Crystal record: Ti2GaGe3 (R-3m)

This crystal was modelled from Hf2GaAl3 (R-3m) by replacing Hf by Ti, then replacing Al by Ge.

Method
The geometry is from r2SCAN (our DFT code, 500 eV cutoff) under symmetry constraints. Single-point runs followed with PBEsol+SOC (VASP). Values from PBEsol (our DFT code) and the machine-learned potential SevenNet-0 follow a separate relaxation.

Computing times, on virtual CPUs of a shared AMD EPYC server
Method | k-points | One run
r2SCAN (our DFT code) | 8×8×8 | 40 s on 1 CPU
PBEsol (our DFT code) | 8×8×8 | 31 s on 1 CPU
PBEsol+SOC (VASP) | 8×8×8 | not given
r2SCAN+rVV10 (our DFT code) | 8×8×8 | 28 s on 1 CPU
SevenNet-0 | n/a | under 1 s on 1 CPU
One run is the wall time to compute the 6-atom cell from scratch, at fixed geometry with those k-points, plus any analysis of its bands, orbitals and charges, which differs between methods.

A machine-learned potential finds that this structure, once disturbed, distorts and gains at least 312 meV per atom. The density of states is a broadened average over interpolated bands, and can be 20% or more from the value at the Fermi level itself.

Structure
The crystal is trigonal (R-3m). Its primitive cell in fractional coordinates:
a, b, c = 5.048, 5.048, 5.048 Å; α, β, γ = 64.67°, 64.67°, 64.67°
Ge 0 0 0.5
Ge 0.5 0 0
Ge 0 0.5 0
Ga 0 0 0
Ti 0.3586 0.3586 0.3586
Ti 0.6414 0.6414 0.6414

Stability
At 0 K, r2SCAN finds it unstable against strain. In r2SCAN it is unstable against its elements.

Properties
Method | Formation energy (eV/atom) | Volume per atom (Å³) | Density of states at E_F (states/eV per atom) | Highest phonon at Γ (cm⁻¹)
r2SCAN | 0.137 | 16.71 | 0.84 | n/a
PBEsol | 0.031 | 16.56 | 0.93 | 325
PBEsol+SOC | n/a | n/a | 0.94 | n/a
SevenNet-0 | −0.089 | 16.92 | n/a | 347

It has no band gap in r2SCAN, and the states at the Fermi level are mainly Ti d.